LaGdGe2Sn2 (Pmm2)

LaGdGe2Sn2 was modelled from LaGeSi (I-4m2; itself made from SmSi2 by substitution) by replacing Si by Sn, then making a 2 + 2 superlattice of La and Gd (001) planes.

PBE: plane-wave DFT, gave the structure
MACE-MPA-0: machine-learned potential, relaxed for itself

Computing times, on virtual CPUs of a shared Intel Xeon (Granite Rapids) server
Method | k-points | One run
PBE | 7×7×2 | 98 s on 12 CPUs
MACE-MPA-0 | n/a | under 1 s on 1 CPU
One run is the wall time to compute the 12-atom cell from scratch, at fixed geometry with those k-points, plus any analysis of its bands, orbitals and charges, which differs between methods.

A machine-learned potential finds that this structure, once disturbed, distorts and gains at least 19 meV per atom. The density of states is a broadened average over interpolated bands, and can be 20% or more from the value at the Fermi level itself. The orbitals' densities at the program's own Fermi level add up to more than the PBE density of states. Two such values in three are over 10% too low, and some by half. PBE: Without U the 4f levels lie too near the Fermi level. Bulk LaGdGe2Sn2 (2 + 2 superlattice) was computed with parallel spins. At its relaxed geometry under PBE, the lower of two antiparallel starts ends within 15 meV per magnetic atom, so the true order is left open.

Property | PBE | MACE-MPA-0
Formation energy (eV/atom) | −0.519 | −0.501
Spin moment per atom (μB) | 1.16 | n/a
Volume per atom (Å³) | 26.92 | 26.65
Density of states within 0.4 eV of E_F (states/eV per atom) | 0.88 | n/a

It has no band gap in PBE.

At 0 K, MACE-MPA-0 finds it unstable, with imaginary vibration at the zone centre (down to 27i cm⁻¹).

The crystal is orthorhombic (Pmm2). Its primitive cell in extended XYZ format, in Å:
12
Lattice="4.2344 0 0 0 4.2372 0 0 0 18.0075" pbc="T T T"
Sn 0 0 1.502
Sn 2.117 2.119 10.543
Sn 2.117 2.119 7.438
Sn 0 0 16.534
Ge 0 2.119 5.742
Ge 2.117 0 14.815
Ge 0 2.119 3.225
Ge 2.117 0 12.23
Gd 2.117 2.119 17.997
Gd 2.117 0 4.491
La 0 0 9.005
La 0 2.119 13.527